Relaxed structures: HfPtSe2Te2

Biaxial strain was applied to a sheet of HfPtSe2Te2 in its plane. Positive strain is tensile. Only the atoms relaxed in the strained cells.

A sheet of HfPtSe2Te2, relaxed in LDA (VASP):
6
Lattice="3.7782 0 0 0 6.2602 0 0 0 16.5094" pbc="T T F"
Se 1.889 0.996 6.538
Te 0 4.042 6.931
Hf 0 0.413 8.196
Pt 1.889 2.883 8.362
Te 1.889 5.152 9.788
Se 0 2.164 9.982

A sheet of HfPtSe2Te2, -1.5% biaxial strain in its plane, relaxed in LDA (VASP):
6
Lattice="3.7221 0 0 0 6.1661 0 0 0 16.5094" pbc="T T F"
Se 1.861 0.97 6.508
Te 0 3.99 6.894
Hf 0 0.414 8.189
Pt 1.861 2.834 8.369
Te 1.861 5.084 9.824
Se 0 2.124 10.013

A sheet of HfPtSe2Te2, -0.75% biaxial strain in its plane, relaxed in LDA (VASP):
6
Lattice="3.7504 0 0 0 6.2131 0 0 0 16.5094" pbc="T T F"
Se 1.875 0.984 6.524
Te 0 4.016 6.914
Hf 0 0.413 8.194
Pt 1.875 2.858 8.364
Te 1.875 5.117 9.804
Se 0 2.145 9.997

A sheet of HfPtSe2Te2, +0.75% biaxial strain in its plane, relaxed in LDA (VASP):
6
Lattice="3.8071 0 0 0 6.307 0 0 0 16.5094" pbc="T T F"
Se 1.904 1.007 6.551
Te 0 4.068 6.946
Hf 0 0.414 8.194
Pt 1.904 2.909 8.362
Te 1.904 5.188 9.776
Se 0 2.181 9.967

A sheet of HfPtSe2Te2, +1.5% biaxial strain in its plane, relaxed in LDA (VASP):
6
Lattice="3.8354 0 0 0 6.354 0 0 0 16.5094" pbc="T T F"
Se 1.918 1.017 6.565
Te 0 4.095 6.96
Hf 0 0.414 8.193
Pt 1.918 2.936 8.362
Te 1.918 5.225 9.764
Se 0 2.198 9.953
